Relaxed structures from a DFT study of Ru on Pb's site in Pb2ZrTiO6 (R3m)

They can include metastable forms and reference structures, such as a clean host or a free molecule. Learned potentials proposed many of the starting structures, and made any amorphous part.

A periodic cell (O36Pb11RuTi6Zr6, charge -2), relaxed in HSE06:
60
Lattice="5.7339 -6.621 -4.7477 -2.867 8.2762 -4.7477 5.7339 6.621 4.7477" pbc="T T T"
O 4.223 2.443 -7.423
Ti 2.927 1.725 -6.304
O 5.889 -1.672 -5.298
O 7.134 5.567 -5.307
O 1.461 5.674 -5.332
O 4.398 5.671 -5.269
O 4.206 0.68 -5.227
Pb 0.227 3.555 -5.16
O 2.794 3.16 -5.114
O 4.578 -4.147 -5.011
Pb 2.856 -1.36 -4.955
Pb 5.864 3.492 -4.847
Zr 5.757 0.05 -3.903
Zr 2.935 5.009 -3.904
Zr 8.674 5.065 -3.915
O 4.34 -1.028 -2.871
O 1.309 4.188 -2.885
O 6.994 4.166 -2.866
O 4.217 9.03 -2.859
O 1.496 9.112 -2.9
O 7.312 -0.871 -2.801
O 5.62 1.703 -2.822
Pb 8.416 1.839 -2.84
O 2.747 6.713 -2.848
O 0.229 1.667 -2.681
O 4.252 4.021 -2.708
O 8.474 6.626 -2.738
Pb 5.514 -3.095 -2.589
Pb 6.04 6.814 -2.583
O 7.077 9.006 -2.554
Pb 2.984 1.856 -2.543
Pb 0.251 6.533 -2.448
Ti 2.757 -1.612 -1.566
Ti -0.032 3.253 -1.595
Ti 8.615 -1.635 -1.513
Ti 5.75 3.361 -1.455
Ti 2.978 8.296 -1.528
O 7.23 2.425 -0.6
O 1.645 2.644 -0.594
O 1.409 7.456 -0.601
O 2.836 9.89 -0.571
O 2.998 -0.065 -0.538
O 4.43 2.386 -0.481
O 7.186 7.263 -0.475
O 4.412 12.347 -0.472
O 5.734 4.851 -0.399
O 4.263 7.476 -0.444
O 8.76 -0.223 -0.285
Pb 5.588 0.179 -0.081
Pb 2.7 4.766 -0.131
Zr 2.712 1.556 0.833
Zr 8.652 1.661 0.778
Zr 5.711 6.631 0.861
O 2.978 3.354 1.828
O 7.331 5.677 1.885
O 8.694 3.255 2.026
O 4.256 10.596 2.026
O 4.388 5.618 2.104
Pb 5.469 3.237 2.188
Ru 4.523 7.348 3.302

A periodic cell (O36Pb11RuTi6Zr6, charge +4), relaxed in HSE06:
60
Lattice="5.7339 -6.621 -4.7477 -2.867 8.2762 -4.7477 5.7339 6.621 4.7477" pbc="T T T"
O 4.26 2.558 -7.36
Ti 2.977 1.669 -6.415
Pb 6.012 3.298 -5.384
Pb 0.368 3.219 -5.287
O 1.53 5.56 -5.297
O 5.573 -1.788 -5.159
O 4.166 0.788 -5.122
O 7.108 5.741 -5.067
O 4.44 5.858 -5.145
O 2.838 3.161 -4.985
Zr 5.773 -0.04 -3.994
Zr 3.059 4.962 -3.979
Pb 3.044 1.632 -3.141
Pb 8.426 1.993 -3.106
Pb 6.115 6.537 -3.105
Pb 5.76 -3.5 -3.029
O 2.688 6.711 -2.819
O 4.186 9.131 -2.757
O 7.24 -0.879 -2.72
O 4.237 -0.777 -2.685
O 5.711 1.678 -2.712
O 7.091 4.131 -2.665
O 1.343 4.169 -2.711
Pb 0.313 6.717 -2.728
O 4.26 4.109 -2.559
O 8.52 6.611 -2.625
O 1.391 9.161 -2.64
O 7.176 9.177 -2.535
Ti 8.499 -1.771 -1.691
Ti 0.026 3.465 -1.679
Ti 2.898 8.253 -1.741
Ti 5.81 3.333 -1.642
Ti 3.186 -1.847 -1.494
Pb 5.653 0.176 -0.69
Pb 8.675 5.11 -0.715
Pb 2.876 4.613 -0.582
O 4.482 12.375 -0.648
O 8.955 -0.004 -0.457
O 10.207 2.191 -0.464
O 7.117 2.438 -0.453
O 1.338 7.476 -0.52
O 4.127 7.506 -0.472
O 1.453 2.656 -0.378
O 3.146 -0.233 -0.316
O 4.378 2.432 -0.299
O 5.697 4.82 -0.26
O 2.732 9.86 -0.32
O 0.409 -0.157 -0.206
O 7.177 7.447 -0.224
Zr 5.531 6.651 0.507
Zr 3.082 11.717 0.543
Zr 2.79 1.493 0.623
Zr 8.49 1.738 0.843
Pb 5.533 3.163 1.687
O 8.728 3.445 1.844
O 3 3.401 1.987
O 4.246 10.641 2.072
O 5.651 8.103 2.209
O 4.457 5.884 2.254
Ru 4.951 7.079 3.653

A periodic cell (O36Pb11RuTi6Zr6, charge +5, net moment 1 μB), relaxed in DD-RSH-CAM:
60
Lattice="5.7339 -6.621 -4.7477 -2.867 8.2762 -4.7477 5.7339 6.621 4.7477" pbc="T T T"
O 4.077 2.391 -7.743
Ti 2.884 1.788 -6.079
O 4.33 0.861 -5.402
O 7.12 5.666 -5.275
O 4.295 5.756 -5.269
O 5.74 -1.805 -5.178
O 1.427 5.778 -5.247
O 2.804 3.27 -5.148
Pb 0.111 3.303 -4.782
Pb 2.925 8.131 -4.844
Pb 5.757 3.389 -4.719
Ru 5.736 -5.687 -4.445
Zr 5.612 0.018 -3.905
Zr 2.91 4.926 -3.784
O 7.405 8.999 -2.98
O 5.845 1.751 -2.898
O 2.857 6.707 -2.885
O 4.197 -0.875 -2.821
O 7.132 -0.88 -2.785
O 4.444 4.113 -2.793
O 7.121 4.163 -2.833
O 4.203 9.012 -2.758
O 1.351 4.126 -2.722
O 1.379 8.902 -2.68
Pb 0.251 6.674 -2.491
Pb 5.745 -2.959 -2.427
Pb 2.796 1.412 -2.373
Pb 8.341 1.547 -2.439
Pb 5.727 6.429 -2.39
Ti -0.04 3.444 -1.606
Ti 5.696 3.302 -1.451
Ti 2.992 8.19 -1.538
Ti 2.861 -1.719 -1.4
Ti 8.641 -1.647 -1.342
O 7.247 7.403 -0.659
O 4.339 7.321 -0.596
O 2.945 -0.066 -0.525
O 8.458 -0.069 -0.491
O 4.336 2.399 -0.532
O 7.223 2.471 -0.536
O 5.787 4.88 -0.503
O 1.605 7.082 -0.516
O 4.343 12.273 -0.51
O 1.238 2.196 -0.39
O 2.834 9.692 -0.386
O 10.252 2.221 -0.348
Pb 8.474 4.911 0.001
Pb 2.69 5.121 0.211
Zr 2.892 11.29 0.697
Zr 3.04 1.607 0.866
Zr 8.473 1.642 0.912
Zr 5.683 6.672 0.908
O 2.79 3.442 1.769
O 5.83 8.404 1.822
O 8.574 3.367 1.9
O 4.152 5.722 1.88
O 7.205 5.682 1.88
O 4.342 10.695 2.024
Pb 5.811 3.617 2.229
O 5.714 6.261 4.134

A periodic cell (O36Pb11RuTi6Zr6, charge +4), relaxed in DD-RSH-CAM:
60
Lattice="5.7339 -6.621 -4.7477 -2.867 8.2762 -4.7477 5.7339 6.621 4.7477" pbc="T T T"
O 4.072 2.389 -7.725
Ti 2.865 1.785 -6.068
O 4.277 0.845 -5.384
O 5.724 -1.784 -5.199
O 7.123 5.688 -5.227
O 1.421 5.759 -5.242
O 4.271 5.794 -5.246
O 2.784 3.265 -5.136
Pb 0.114 3.322 -4.79
Pb 2.907 8.139 -4.804
Pb 5.779 3.359 -4.722
Ru 5.741 -5.681 -4.433
Zr 5.67 0.015 -3.937
Zr 2.913 4.925 -3.799
O 7.395 8.988 -2.989
O 5.834 1.744 -2.859
O 4.226 -0.882 -2.818
O 7.173 -0.892 -2.845
O 4.439 4.123 -2.781
O 7.109 4.185 -2.82
O 2.814 6.69 -2.846
O 4.202 8.992 -2.757
O 1.328 4.127 -2.745
O 1.419 8.929 -2.725
Pb 5.824 -2.928 -2.453
Pb 0.243 6.739 -2.503
Pb 2.837 1.365 -2.355
Pb 8.35 1.459 -2.423
Pb 5.701 6.428 -2.388
Ti -0.043 3.455 -1.622
Ti 5.705 3.303 -1.452
Ti 2.917 8.184 -1.49
Ti 2.886 -1.713 -1.403
Ti 8.665 -1.691 -1.395
O 7.21 7.409 -0.669
O 1.47 7.285 -0.556
O 4.275 7.3 -0.553
O 2.963 -0.078 -0.532
O 8.448 -0.06 -0.54
O 4.317 2.45 -0.503
O 7.218 2.474 -0.535
O 5.792 4.893 -0.499
O 4.35 12.268 -0.509
O 1.246 2.215 -0.358
O 2.831 9.735 -0.389
O 10.257 2.225 -0.343
Pb 8.492 4.909 0.021
Pb 2.822 5.032 0.037
Zr 2.892 11.311 0.713
Zr 8.456 1.621 0.914
Zr 3.028 1.693 0.934
Zr 5.679 6.671 0.928
O 5.81 8.403 1.838
O 8.568 3.358 1.891
O 4.213 5.668 1.917
O 7.227 5.699 1.879
O 2.799 3.363 1.959
O 4.335 10.704 2.031
Pb 5.81 3.624 2.251
O 5.74 6.269 4.146

A periodic cell (O36Pb11RuTi6Zr6, charge +3, net moment 3 μB), relaxed in DD-RSH-CAM:
60
Lattice="5.7339 -6.621 -4.7477 -2.867 8.2762 -4.7477 5.7339 6.621 4.7477" pbc="T T T"
O 3.852 2.519 -7.999
Ti 2.877 1.635 -6.095
O 4.281 0.772 -5.386
O 7.183 5.568 -5.438
O 1.452 5.794 -5.35
O 5.7 -1.812 -5.22
O 2.868 3.225 -5.242
O 4.425 5.816 -5.2
O 4.721 -4.587 -4.983
Pb 5.911 3.359 -4.865
Pb 3.007 -1.541 -4.79
Pb -0.02 3.459 -4.776
Pb 2.593 8.194 -4.785
Ru 7.963 8.643 -4.188
Zr 8.596 5.076 -3.966
Zr 2.935 4.956 -3.944
Zr 5.881 0.003 -3.83
O 8.313 6.967 -3.187
O 4.282 -0.902 -2.895
O 5.72 1.763 -2.896
O 1.267 4.162 -2.899
O 7.015 4.205 -2.907
O 2.769 6.678 -2.875
O 4.296 4.067 -2.764
O 1.309 8.951 -2.835
O 4.094 9.082 -2.802
O 7.32 -0.841 -2.715
Pb 8.806 1.954 -2.723
O 7.089 9.137 -2.686
Pb 5.5 -3.142 -2.592
Pb 3.138 1.732 -2.493
Pb 5.703 6.471 -2.46
Pb 0.234 6.655 -2.458
Ti 8.59 -1.794 -1.578
Ti 2.817 -1.614 -1.503
Ti 0.24 3.327 -1.535
Ti 5.759 3.328 -1.528
Ti 2.907 8.27 -1.473
O 7.256 2.517 -0.652
O 1.655 2.586 -0.722
O 2.982 -0.048 -0.577
O 5.687 4.922 -0.557
O 1.438 7.328 -0.571
O 4.365 12.301 -0.58
O 4.39 2.411 -0.533
O 4.238 7.377 -0.524
O 7.234 7.354 -0.543
O 2.77 9.75 -0.364
O 9.154 -0.14 -0.203
Pb 3.059 5.049 -0.112
Zr 2.801 1.673 0.807
Zr 8.297 1.715 0.839
Zr 5.802 6.667 0.914
O 8.718 3.374 1.802
O 2.833 3.369 1.909
O 4.332 5.615 1.872
O 7.256 5.668 1.907
O 5.644 8.402 1.876
O 4.195 10.654 1.945
Pb 5.657 3.56 2.192

A periodic cell (O36Pb11RuTi6Zr6, charge +2, net moment 2 μB), relaxed in DD-RSH-CAM:
60
Lattice="5.7339 -6.621 -4.7477 -2.867 8.2762 -4.7477 5.7339 6.621 4.7477" pbc="T T T"
O 3.851 2.518 -8.036
Ti 2.837 1.632 -6.159
O 4.25 0.793 -5.417
O 7.177 5.562 -5.425
O 5.733 -1.756 -5.26
O 2.864 3.27 -5.321
O 1.445 5.807 -5.348
O 4.413 5.831 -5.217
O 4.624 -4.447 -5.079
Pb 3.001 -1.516 -4.765
Pb 5.902 3.345 -4.832
Pb -0.032 3.422 -4.725
Pb 2.635 8.192 -4.747
Ru 7.986 8.611 -4.279
Zr 2.912 4.924 -3.919
Zr 8.588 5.097 -3.944
Zr 5.894 -0.013 -3.819
O 8.313 6.95 -3.126
O 4.269 -0.87 -2.913
O 5.713 1.75 -2.893
O 1.273 4.14 -2.906
O 7.041 4.156 -2.907
O 2.78 6.665 -2.878
O 1.348 8.962 -2.857
O 4.325 4.056 -2.798
O 4.132 9.053 -2.833
O 7.35 -0.831 -2.729
O 7.097 9.143 -2.721
Pb 8.799 1.96 -2.601
Pb 5.507 -3.269 -2.531
Pb 3.135 1.697 -2.474
Pb 5.695 6.549 -2.447
Pb 0.219 6.582 -2.412
Ti 8.597 -1.767 -1.538
Ti 2.824 -1.622 -1.492
Ti 0.175 3.273 -1.461
Ti 5.767 3.328 -1.522
Ti 2.908 8.286 -1.465
O 1.626 2.582 -0.7
O 2.98 -0.024 -0.601
O 7.256 2.504 -0.634
O 5.7 4.925 -0.574
O 1.431 7.36 -0.573
O 4.341 12.346 -0.569
O 4.375 2.439 -0.542
O 4.254 7.386 -0.538
O 7.21 7.38 -0.538
O 2.794 9.784 -0.427
O 9.167 -0.146 -0.293
Pb 3.041 4.99 -0.065
Zr 2.798 1.654 0.818
Zr 8.379 1.735 0.858
Zr 5.795 6.652 0.908
O 8.689 3.404 1.844
O 2.84 3.368 1.898
O 4.347 5.589 1.864
O 7.263 5.683 1.895
O 5.658 8.389 1.879
O 4.203 10.654 1.935
Pb 5.662 3.521 2.218

A periodic cell (O36Pb11RuTi6Zr6, charge +1, net moment 3 μB), relaxed in DD-RSH-CAM:
60
Lattice="5.7339 -6.621 -4.7477 -2.867 8.2762 -4.7477 5.7339 6.621 4.7477" pbc="T T T"
O 4.16 2.425 -7.763
Ti 2.828 1.709 -6.218
O 4.334 0.823 -5.39
O 5.772 -1.673 -5.316
O 2.936 3.256 -5.28
O 7.041 5.702 -5.267
O 1.359 5.828 -5.303
O 4.268 5.798 -5.348
Pb 5.653 3.345 -4.772
Pb 0.012 3.298 -4.72
Ru -1.782 7.628 -4.315
Zr 5.645 0.059 -3.9
Zr 8.55 4.836 -3.901
Zr 2.903 5.014 -3.911
O 8.597 6.717 -2.997
O 4.177 -0.905 -2.864
O 7.135 -0.922 -2.917
O 5.786 1.747 -2.873
O 1.405 4.094 -2.906
O 4.385 4.075 -2.896
O 2.914 6.731 -2.856
O 4.195 9.111 -2.923
O 7.094 4.06 -2.836
O 1.489 9.056 -2.848
O 7.133 8.993 -2.656
Pb 5.998 -3.135 -2.527
Pb 2.636 1.827 -2.464
Pb 8.426 1.632 -2.369
Pb 0.235 6.499 -2.375
Pb 5.768 6.716 -2.401
Ti 2.994 -1.722 -1.665
Ti 8.706 -1.657 -1.454
Ti -0.06 3.283 -1.45
Ti 5.701 3.333 -1.492
Ti 2.901 8.273 -1.511
O 2.627 -0.002 -0.578
O 7.12 2.49 -0.565
O 1.467 2.617 -0.595
O 5.752 4.955 -0.568
O 4.362 7.5 -0.59
O 2.942 9.942 -0.601
O 4.184 12.57 -0.551
O 8.475 -0.003 -0.543
O 4.312 2.475 -0.55
O 10.027 2.516 -0.523
O 7.266 7.342 -0.549
O 1.529 7.426 -0.538
Pb 8.412 5.068 -0.143
Pb 5.907 0.082 -0.035
Pb 2.721 5.011 -0.02
Zr 2.968 1.724 0.848
Zr 8.77 1.605 0.894
Zr 5.66 6.594 0.937
O 7.209 5.674 1.781
O 2.74 3.396 1.896
O 4.146 5.741 1.919
O 5.83 8.378 1.871
O 4.388 10.702 1.864
O 8.468 3.362 1.961
Pb 5.952 3.234 2.222
